Relaxed structures: La2Ni3ZnSb4

A uniaxial stress strained La2Ni3ZnSb4 along [110]. Positive strain is tensile. The atoms and the rest of the lattice relaxed, so that the only stress is the imposed one.

La2Ni3ZnSb4 (P-4m2), -1% uniaxial strain along [110], relaxed in PBEsol (Quantum ESPRESSO):
{"group": "C222", "cell": {"a": 6.315, "b": 6.379, "c": 10.081}, "sites": [["La", "4k", 0.25, 0.25, 0.2478], ["Ni", "2a", 0, 0, 0], ["Ni", "4k", 0.25, 0.25, 0.6181], ["Sb", "2c", 0, 0.5, 0.5], ["Sb", "2d", 0, 0, 0.5], ["Sb", "4k", 0.25, 0.25, 0.8642], ["Zn", "2b", 0, 0.5, 0]]}

La2Ni3ZnSb4 (P-4m2), -0.5% uniaxial strain along [110], relaxed in PBEsol (Quantum ESPRESSO):
{"group": "C222", "cell": {"a": 6.347, "b": 6.38, "c": 10.043}, "sites": [["La", "4k", 0.25, 0.25, 0.2475], ["Ni", "2a", 0, 0, 0], ["Ni", "4k", 0.25, 0.25, 0.6176], ["Sb", "2c", 0, 0.5, 0.5], ["Sb", "2d", 0, 0, 0.5], ["Sb", "4k", 0.25, 0.25, 0.8645], ["Zn", "2b", 0, 0.5, 0]]}

La2Ni3ZnSb4 (P-4m2), +0.5% uniaxial strain along [110], relaxed in PBEsol (Quantum ESPRESSO):
{"group": "C222", "cell": {"a": 6.378, "b": 6.411, "c": 9.973}, "sites": [["La", "4k", 0.25, 0.25, 0.7529], ["Ni", "2a", 0, 0, 0], ["Ni", "4k", 0.25, 0.25, 0.3835], ["Sb", "2c", 0, 0.5, 0.5], ["Sb", "2d", 0, 0, 0.5], ["Sb", "4k", 0.25, 0.25, 0.1349], ["Zn", "2b", 0, 0.5, 0]]}

La2Ni3ZnSb4 (P-4m2), +1% uniaxial strain along [110], relaxed in PBEsol (Quantum ESPRESSO):
{"group": "C222", "cell": {"a": 6.376, "b": 6.443, "c": 9.941}, "sites": [["La", "4k", 0.25, 0.25, 0.7531], ["Ni", "2a", 0, 0, 0], ["Ni", "4k", 0.25, 0.25, 0.384], ["Sb", "2c", 0, 0.5, 0.5], ["Sb", "2d", 0, 0, 0.5], ["Sb", "4k", 0.25, 0.25, 0.1347], ["Zn", "2b", 0, 0.5, 0]]}

La2Ni3ZnSb4 (P-4m2), +1% uniaxial strain along [110], other dimensions held, relaxed in PBEsol (Quantum ESPRESSO):
{"group": "C222", "cell": {"a": 6.379, "b": 6.443, "c": 10.008}, "sites": [["La", "4k", 0.25, 0.25, 0.7527], ["Ni", "2a", 0, 0, 0], ["Ni", "4k", 0.25, 0.25, 0.3835], ["Sb", "2c", 0, 0.5, 0.5], ["Sb", "2d", 0, 0, 0.5], ["Sb", "4k", 0.25, 0.25, 0.1351], ["Zn", "2b", 0, 0.5, 0]]}
